Relaxed structures: BaBiO3

In BaBiO3, one Ba atom in 6 was replaced by K, Y or La. All runs used one cell of 30 atoms, in which the atoms and the lattice relaxed.

BaBiO3 (C2/m), relaxed in r2SCAN:
{"group": "C2/m", "cell": {"a": 10.64, "b": 6.15, "c": 6.207, "beta": 125.33}, "sites": [["Ba", "4i", 0.2489, 0, 0.7424], ["Bi", "2a", 0, 0, 0], ["Bi", "2d", 0, 0.5, 0.5], ["O", "4i", 0.2394, 0.5, 0.8116], ["O", "8j", 0.0397, 0.2578, 0.3013]]}

K substituting for Ba in BaBiO3 (C2/m), 1 in 6, relaxed in r2SCAN:
30
Lattice="-3.5686 0 5.0112 7.0332 0 5.0258 5.3009 9.1826 0.0073" pbc="T T T"
Ba 1.735 3.072 1.284
O 4.565 7.534 1.355
O 4.57 4.585 1.462
Bi 3.51 6.12 2.518
O 2.393 7.601 3.543
O 2.54 1.559 3.579
O 2.415 4.632 3.595
O 7.841 7.623 3.587
K 0.001 0 3.714
Ba 5.271 3.046 3.772
O 5.039 0 4.027
O -0.294 3.145 4.023
O 5.007 6.037 4.03
Bi -3.531 0 5.023
Bi 1.713 3.033 5.017
Bi 7.014 6.149 5.024
O -1.552 0 6.048
O 3.714 3.122 6.034
O 9.015 6.06 6.041
Ba 3.5 0 6.294
Ba 3.467 6.111 6.303
O 6.298 1.648 6.374
O 1.091 1.501 6.494
O 6.302 4.598 6.48
O 6.392 7.682 6.501
Bi -0.041 0 7.517
Bi 5.242 3.063 7.537
O 4.125 1.582 8.562
O 4.148 4.551 8.613
Ba 7.003 6.137 8.791

K substituting for Ba in BaBiO3 (C2/m), 1 in 6, relaxed in PBEsol:
30
Lattice="-3.557 0 4.9986 7.0012 0 5.0067 5.2791 9.1479 0.004" pbc="T T T"
Ba 1.717 3.077 1.294
O 4.591 7.503 1.357
O 4.594 4.553 1.49
Bi 3.493 6.097 2.512
O 2.497 1.577 3.535
O 2.335 7.591 3.498
O 7.777 7.571 3.539
O 2.351 4.619 3.567
K 0.008 0 3.687
Ba 5.249 3.025 3.753
O 4.989 0 4.064
O -0.326 3.143 4.072
O 4.953 6.005 4.076
Bi -3.519 0 5.006
Bi 1.702 3.026 5.004
Bi 6.981 6.122 5.008
O -1.527 0 5.974
O 3.721 3.125 5.964
O 9.001 6.023 5.968
Ba 3.475 0 6.281
Ba 3.439 6.071 6.297
O 6.313 1.645 6.359
O 1.138 1.497 6.495
O 6.317 4.595 6.493
O 6.417 7.651 6.499
Bi -0.046 0 7.49
Bi 5.215 3.051 7.515
O 4.058 1.557 8.501
O 4.073 4.529 8.57
Ba 6.971 6.122 8.756

Y substituting for Ba in BaBiO3 (C2/m), 1 in 6, relaxed in r2SCAN:
30
Lattice="-3.5571 0 5.0179 7.0322 0 5.0476 5.2947 9.2835 0.0149" pbc="T T T"
Ba 1.742 3.012 1.287
O 4.729 7.899 1.92
Bi 3.54 6.221 2.531
O 2.465 4.598 3.374
Y 0.099 0 3.606
O 1.947 1.376 3.554
O 7.242 7.908 3.569
Ba 5.318 3.228 3.729
O 2.301 7.579 3.662
O -0.353 3.281 4.134
O 4.942 6.002 4.149
O 4.987 0 4.151
Bi -3.515 0 4.988
Bi 1.716 3.062 5.015
Bi 7.011 6.221 5.03
O -1.179 0 5.457
O 3.898 2.836 5.965
O 9.193 6.448 5.98
Ba 3.48 6.272 6.32
Ba 3.497 0 6.364
O 6.45 4.384 6.39
O 1.155 4.899 6.376
O 1.039 1.685 6.61
O 6.334 7.599 6.625
O 6.467 1.384 6.953
Bi -0.048 0 7.507
Bi 5.278 3.062 7.564
O 4.202 4.685 8.407
O 4.038 1.705 8.694
Ba 7.055 6.055 8.762

Y substituting for Ba in BaBiO3 (C2/m), 1 in 6, relaxed in PBEsol:
30
Lattice="-3.5307 0 4.9756 7.0088 0 5.0256 5.2698 9.259 0.025" pbc="T T T"
Ba 1.736 2.956 1.284
O -0.533 1.363 1.887
O 4.737 7.896 1.912
Bi 3.526 6.198 2.51
O 2.453 4.539 3.326
O 1.928 1.362 3.529
Y 0.101 0 3.595
O 2.275 7.547 3.644
O 7.198 7.897 3.554
Ba 5.31 3.245 3.702
O -0.347 3.286 4.117
O 4.923 5.973 4.142
O 4.94 0 4.185
Bi -3.519 0 4.972
Bi 1.735 3.065 4.984
Bi 7.005 6.194 5.009
O -1.177 0 5.438
O 3.889 2.814 5.889
O 9.158 6.445 5.914
O 6.475 4.362 6.326
O 1.205 4.897 6.301
Ba 3.475 6.303 6.285
Ba 3.466 0 6.356
O 1.06 1.684 6.59
O 6.33 7.575 6.615
Bi -0.037 0 7.48
Bi 5.265 3.061 7.511
O 4.192 4.72 8.326
O 4.014 1.712 8.645
Ba 7.05 6.014 8.703

La substituting for Ba in BaBiO3 (C2/m), 1 in 6, relaxed in r2SCAN:
30
Lattice="-3.5841 0 5.0512 7.0609 0 5.0636 5.3225 9.2694 0.0062" pbc="T T T"
Ba 1.756 3.01 1.293
O 4.731 4.857 1.398
O 4.762 7.852 1.81
Bi 3.514 0 2.541
Bi 3.551 6.209 2.522
O 2.459 4.619 3.401
O 2.038 1.407 3.58
O 2.371 7.623 3.633
O 7.36 7.863 3.587
La 0.018 0 3.729
Ba 5.349 3.208 3.725
O -0.359 3.169 4.143
O 4.963 6.101 4.149
O 4.988 0 4.177
Bi 1.739 3.071 5.043
Bi 7.062 6.198 5.049
Bi 7.054 0 5.067
O -1.388 0 5.735
O 3.91 2.864 5.965
O 9.233 6.406 5.971
Ba 3.495 6.259 6.35
Ba 3.47 0 6.397
O 6.469 4.412 6.456
O 1.042 1.634 6.587
O 6.365 7.635 6.593
O 6.5 1.418 6.868
Bi 5.289 3.06 7.579
O 4.198 4.65 8.459
O 4.109 1.646 8.69
Ba 7.087 6.062 8.782

La substituting for Ba in BaBiO3 (C2/m), 1 in 6, relaxed in PBEsol:
30
Lattice="-3.5638 0 5.0218 7.0325 0 5.0424 5.2982 9.2366 0.0103" pbc="T T T"
Ba 1.746 2.973 1.295
O 4.764 7.831 1.809
Bi 3.504 0 2.541
Bi 3.533 6.178 2.507
O 2.433 4.561 3.377
O 2.019 1.398 3.552
O 2.319 7.591 3.605
O 7.318 7.839 3.562
La 0.03 0 3.705
Ba 5.332 3.212 3.7
O -0.362 3.174 4.147
O 4.941 0 4.209
O 4.936 6.063 4.157
Bi 1.745 3.068 5.019
Bi 7.043 6.169 5.03
Bi 7.014 0 5.05
O -1.357 0 5.677
O 3.891 2.867 5.896
O 9.19 6.369 5.906
Ba 3.48 6.264 6.328
Ba 3.444 0 6.383
O 6.486 4.408 6.416
O 1.188 4.829 6.405
O 1.068 1.631 6.581
O 6.366 7.606 6.591
O 6.499 1.405 6.841
Bi 5.267 3.059 7.539
O 4.167 4.676 8.41
O 4.054 1.646 8.637
Ba 7.067 6.024 8.732
